K2NaWF6 (Fm-3m)

This crystal was modelled from K2NaMoF6 (Fm-3m) by replacing Mo by W.

Method
We optimised the atoms and lattice with plane-wave PBE in VASP, keeping the symmetry. For comparison we relaxed it with the machine-learned potential PET-OMat-S.

Computing times, on virtual CPUs of a shared server
Method | k-points | One run
PBE (VASP) | 6×6×6 | 93 s on 1 CPU
rSCAN (VASP) | 6×6×6 | 4.1 min on 2 CPUs
PET-OMat-S | n/a | under 1 s on 1 CPU
One run is the wall time to compute the 10-atom cell from scratch, at fixed geometry with those k-points, plus any analysis of its bands, orbitals and charges, which differs between methods.

A machine-learned potential finds that this structure, once disturbed, distorts and gains at least 10 meV per atom. The density of states is a broadened average over interpolated bands, and can be 20% or more from the value at the Fermi level itself.

Structure
data_K2NaWF6
_symmetry_space_group_name_H-M 'Fm-3m'
_symmetry_Int_Tables_number 225
_cell_length_a 8.645
_cell_length_b 8.645
_cell_length_c 8.645
_cell_angle_alpha 90
_cell_angle_beta 90
_cell_angle_gamma 90
loop_
_atom_site_label
_atom_site_fract_x
_atom_site_fract_y
_atom_site_fract_z
F1 0 0 0.2398
Na1 0 0 0.5
K1 0.25 0.25 0.25
W1 0 0 0

Properties
Method | Formation energy (eV/atom) | Volume per atom (Å³) | Bulk modulus (GPa) | Density of states at E_F (states/eV per atom)
PBE | −2.348 | 16.15 | n/a | 1.64
PET-OMat-S | n/a | 16.64 | 39 | n/a

It has no band gap in PBE, and the states at the Fermi level are mainly W d.

Stability
At 0 K, PBE finds a vibration that is very soft or unstable.